Relaxed structures: InAl2PSb2

One point defect at a time was put into InAl2PSb2: P vacancy; Al-on-P antisite; Al-on-Sb antisite (next to 1 Al and 3 In). The perfect cell has 54 atoms. Its lattice was held, and the atoms relaxed.

A neutral P vacancy in InAl2PSb2 (P3m1), 54-atom cell, relaxed in r2SCAN:
{"group": "R3m", "cell": {"a": 12.844, "c": 31.841}, "sites": [["Al", "9b", 0.1091, 0.5545, 0.2178], ["Al", "9b", 0.1091, 0.2182, 0.8898], ["Al", "9b", 0.1101, 0.2201, 0.2174], ["Al", "9b", 0.213, 0.426, 0.7706], ["Al", "9b", 0.2215, 0.4431, 0.4382], ["Al", "9b", 0.2219, 0.1109, 0.4388], ["In", "3a", 0, 0, 0.0855], ["In", "3a", 0, 0, 0.3386], ["In", "3a", 0, 0, 0.6729], ["In", "18c", 0.0042, 0.3273, 0.0048], ["P", "3a", 0, 0, 0.419], ["P", "3a", 0, 0, 0.7528], ["P", "18c", 0.0062, 0.334, 0.4187], ["Sb", "9b", 0.0876, 0.1751, 0.9738], ["Sb", "9b", 0.1098, 0.5549, 0.3013], ["Sb", "9b", 0.1099, 0.555, 0.9679], ["Sb", "9b", 0.2192, 0.4384, 0.8564], ["Sb", "9b", 0.2193, 0.1097, 0.8562], ["Sb", "9b", 0.2221, 0.4441, 0.1893]]}

A neutral P vacancy in InAl2PSb2 (P3m1), 54-atom cell, relaxed in PBEsol:
{"group": "R3m", "cell": {"a": 12.795, "c": 31.714}, "sites": [["Al", "9b", 0.1083, 0.5542, 0.2179], ["Al", "9b", 0.1095, 0.219, 0.891], ["Al", "9b", 0.1097, 0.2193, 0.2168], ["Al", "9b", 0.2134, 0.4267, 0.7695], ["Al", "9b", 0.2217, 0.4434, 0.4383], ["Al", "9b", 0.2217, 0.1109, 0.4386], ["In", "3a", 0, 0, 0.0816], ["In", "3a", 0, 0, 0.3386], ["In", "3a", 0, 0, 0.6731], ["In", "18c", 0.0054, 0.3447, 0.6717], ["P", "3a", 0, 0, 0.419], ["P", "3a", 0, 0, 0.7531], ["P", "18c", 0.0061, 0.3335, 0.4189], ["Sb", "9b", 0.0858, 0.1715, 0.9752], ["Sb", "9b", 0.109, 0.5545, 0.3017], ["Sb", "9b", 0.1095, 0.5547, 0.9675], ["Sb", "9b", 0.2179, 0.109, 0.8565], ["Sb", "9b", 0.2188, 0.4376, 0.8555], ["Sb", "9b", 0.2222, 0.4443, 0.1893]]}

A neutral Al-on-P antisite in InAl2PSb2 (P3m1), 54-atom cell, relaxed in r2SCAN:
{"group": "R3m", "cell": {"a": 12.844, "c": 31.841}, "sites": [["Al", "3a", 0, 0, 0.094], ["Al", "9b", 0.1104, 0.2208, 0.2188], ["Al", "9b", 0.1104, 0.5552, 0.2201], ["Al", "9b", 0.111, 0.222, 0.8874], ["Al", "9b", 0.2171, 0.4343, 0.7718], ["Al", "9b", 0.2213, 0.1107, 0.4404], ["Al", "9b", 0.2214, 0.4429, 0.4402], ["In", "3a", 0, 0, 0.0112], ["In", "3a", 0, 0, 0.3401], ["In", "3a", 0, 0, 0.6745], ["In", "18c", 0.0008, 0.3342, 0.0077], ["P", "3a", 0, 0, 0.4205], ["P", "3a", 0, 0, 0.7547], ["P", "18c", 0.0051, 0.3337, 0.4211], ["Sb", "9b", 0.11, 0.22, 0.9705], ["Sb", "9b", 0.1108, 0.5554, 0.3035], ["Sb", "9b", 0.1111, 0.5555, 0.969], ["Sb", "9b", 0.2208, 0.4415, 0.857], ["Sb", "9b", 0.2214, 0.1107, 0.8578], ["Sb", "9b", 0.222, 0.111, 0.5243]]}

A neutral Al-on-P antisite in InAl2PSb2 (P3m1), 54-atom cell, relaxed in PBEsol:
{"group": "R3m", "cell": {"a": 12.795, "c": 31.714}, "sites": [["Al", "3a", 0, 0, 0.0982], ["Al", "9b", 0.1101, 0.5551, 0.2199], ["Al", "9b", 0.1102, 0.2203, 0.2183], ["Al", "9b", 0.1106, 0.2212, 0.8879], ["Al", "9b", 0.2166, 0.4331, 0.7714], ["Al", "9b", 0.2215, 0.1107, 0.44], ["Al", "9b", 0.2216, 0.4432, 0.4396], ["In", "3a", 0, 0, 0.0158], ["In", "3a", 0, 0, 0.3401], ["In", "3a", 0, 0, 0.6744], ["In", "18c", 0.0017, 0.334, 0.0075], ["P", "3a", 0, 0, 0.4204], ["P", "3a", 0, 0, 0.7546], ["P", "18c", 0.0049, 0.3336, 0.421], ["Sb", "9b", 0.1076, 0.2153, 0.9711], ["Sb", "9b", 0.1105, 0.5552, 0.3035], ["Sb", "9b", 0.1111, 0.2222, 0.302], ["Sb", "9b", 0.2201, 0.4402, 0.8567], ["Sb", "9b", 0.221, 0.1105, 0.8574], ["Sb", "9b", 0.222, 0.111, 0.524]]}

A neutral Al-on-Sb antisite (next to 1 Al and 3 In) in InAl2PSb2 (P3m1), 54-atom cell, relaxed in r2SCAN:
{"group": "R3m", "cell": {"a": 12.844, "c": 31.841}, "sites": [["Al", "3a", 0, 0, 0.0751], ["Al", "3a", 0, 0, 0.3316], ["Al", "3a", 0, 0, 0.6639], ["Al", "3a", 0, 0, 0.9966], ["Al", "9b", 0.1099, 0.555, 0.5508], ["Al", "9b", 0.111, 0.222, 0.2195], ["Al", "9b", 0.1111, 0.2221, 0.5513], ["Al", "18c", 0.0002, 0.3315, 0.9983], ["In", "9b", 0.1995, 0.0998, 0.12], ["In", "9b", 0.2215, 0.443, 0.1178], ["In", "9b", 0.2218, 0.4437, 0.451], ["P", "9b", 0.221, 0.1105, 0.1999], ["P", "9b", 0.222, 0.444, 0.1985], ["P", "9b", 0.2221, 0.4442, 0.5314], ["Sb", "3a", 0, 0, 0.4149], ["Sb", "3a", 0, 0, 0.7473], ["Sb", "9b", 0.11, 0.555, 0.9702], ["Sb", "9b", 0.1104, 0.5552, 0.302], ["Sb", "9b", 0.1111, 0.5555, 0.6341], ["Sb", "18c", 0.0079, 0.338, 0.7486]]}

A neutral Al-on-Sb antisite (next to 1 Al and 3 In) in InAl2PSb2 (P3m1), 54-atom cell, relaxed in PBEsol:
{"group": "R3m", "cell": {"a": 12.795, "c": 31.714}, "sites": [["Al", "3a", 0, 0, 0.3286], ["Al", "3a", 0, 0, 0.4073], ["Al", "3a", 0, 0, 0.665], ["Al", "3a", 0, 0, 0.9972], ["Al", "9b", 0.1101, 0.555, 0.8835], ["Al", "9b", 0.1109, 0.5554, 0.2196], ["Al", "9b", 0.111, 0.222, 0.8842], ["Al", "18c", 0.0023, 0.3355, 0.9986], ["In", "9b", 0.1959, 0.0979, 0.4542], ["In", "9b", 0.2212, 0.4424, 0.451], ["In", "9b", 0.2216, 0.4431, 0.7842], ["P", "9b", 0.2206, 0.1103, 0.5338], ["P", "9b", 0.222, 0.444, 0.5318], ["P", "9b", 0.2221, 0.4442, 0.8647], ["Sb", "3a", 0, 0, 0.0806], ["Sb", "3a", 0, 0, 0.7484], ["Sb", "9b", 0.1095, 0.5548, 0.3038], ["Sb", "9b", 0.1104, 0.5552, 0.635], ["Sb", "9b", 0.1104, 0.5552, 0.967], ["Sb", "18c", 0.0101, 0.339, 0.0822]]}
